Relaxed structures: Ta2O5

The amount of W in Ta2O5 was varied, by putting it in place of one Ta atom in cells of 28 and 14 atoms. In each cell the atoms and the lattice relaxed.

W substituting for Ta in Ta2O5 (Cmmm), 12.5% W, spin-polarized, relaxed in PBEsol (Quantum ESPRESSO):
28
Lattice="-3.8411 0 -3.8558 3.8411 0 -3.8558 0 -12.9709 -0.0001" pbc="T T T"
Ta 0 -1.888 -7.711
O 0 -11.038 -5.814
O 0 -1.896 -5.787
O 0 -12.957 -3.856
Ta 0 -11.066 -3.857
O -1.945 -10.609 -3.856
O 1.945 -10.609 -3.856
O 0 -8.897 -3.856
Ta -1.922 -8.377 -3.857
Ta 1.922 -8.377 -3.857
O -1.938 -6.492 -3.856
O 1.938 -6.492 -3.856
Ta -1.921 -4.571 -3.855
Ta 1.921 -4.571 -3.855
O 0 -4.08 -3.856
O -1.92 -2.4 -3.856
O 1.92 -2.4 -3.856
Ta 0 -1.888 -3.855
O 0 -11.038 -1.898
O -1.92 -8.467 -1.928
O 1.92 -8.467 -1.928
O -1.921 -4.565 -1.928
O 1.921 -4.565 -1.928
O 0 -1.896 -1.925
O 0 -12.918 0
W 0 -11.065 -0.001
O 0 -8.917 0
O 0 -4.057 0

W substituting for Ta in Ta2O5 (Cmmm), 25% W, spin-polarized, relaxed in PBEsol (Quantum ESPRESSO):
14
Lattice="-3.8372 0 0 0 -0.0002 -3.8459 0 -12.9496 -0.0007" pbc="T T T"
O 0 -12.9 -3.846
W 0 -11.04 -3.846
O -1.919 -10.602 -3.846
O 0 -8.903 -3.846
Ta -1.919 -8.366 -3.844
O -1.919 -2.396 -3.846
Ta 0 -1.869 -3.845
O 0 -11.019 -1.923
O -1.919 -8.474 -1.923
O -1.919 -4.569 -1.925
O 0 -1.884 -1.922
O -1.919 -6.485 0
Ta -1.919 -4.557 -0.006
O 0 -4.059 -0.001
